Computed properties of Ba3Zn3As2TeO14 (P321)

Ba3Zn3As2TeO14 was built from Ba3Zn3P2TeO14 (P321) by replacing P by As.

The geometry is from PBE (VASP, 520 eV cutoff) under symmetry constraints. Single-point runs followed with the hybrid HSE06@PBE (GPAW). Values from the machine-learned potential MACE-MPA-0 follow a separate relaxation.

Computing times, on virtual CPUs of a shared server
Method | k-points | One run
PBE (VASP) | 3×3×4 | not given
HSE06@PBE (GPAW) | 2×2×2 | 4 min on 6 CPUs
MACE-MPA-0 | n/a | under 1 s on 1 CPU
One run is the wall time to compute the 23-atom cell from scratch, at fixed geometry with those k-points, plus any analysis of its bands, orbitals and charges, which differs between methods.

Spin-orbit coupling is left out of the properties listed below, though the crystal holds Te.

data_Ba3Zn3As2TeO14
_symmetry_space_group_name_H-M 'P321'
_symmetry_Int_Tables_number 150
_cell_length_a 8.794
_cell_length_b 8.794
_cell_length_c 5.404
_cell_angle_alpha 90
_cell_angle_beta 90
_cell_angle_gamma 120
loop_
_atom_site_label
_atom_site_fract_x
_atom_site_fract_y
_atom_site_fract_z
O1 0.6667 0.3333 0.2175
O2 0.2112 0.1172 0.2085
O3 0.1745 0.4697 0.3396
As1 0.3333 0.6667 0.466
Zn1 0 0.2289 0.5
Te1 0 0 0
Ba1 0 0.5734 0

Ba has 8 O at 2.67 to 3.04 Å; Zn has 4 O at 1.93 to 2.08 Å; Te has 6 O at 1.97 Å.

Property | Method and value
Band gap (eV) | PBE gives 2.35, HSE06@PBE gives 4.16
Formation energy (eV/atom) | PBE gives −1.868, MACE-MPA-0 gives −2.022
Volume per atom (Å³) | PBE gives 15.74, MACE-MPA-0 gives 15.70
Bulk modulus (GPa) | MACE-MPA-0 gives 73
Harmonic-mean electron mass (m_e) | PBE gives 0.409
Harmonic-mean hole mass (m_e) | PBE gives 3.76

In PBE the gap is indirect; the valence edge is mainly O p.

At 0 K, MACE-MPA-0 finds no imaginary vibration in a supercell of 46 atoms.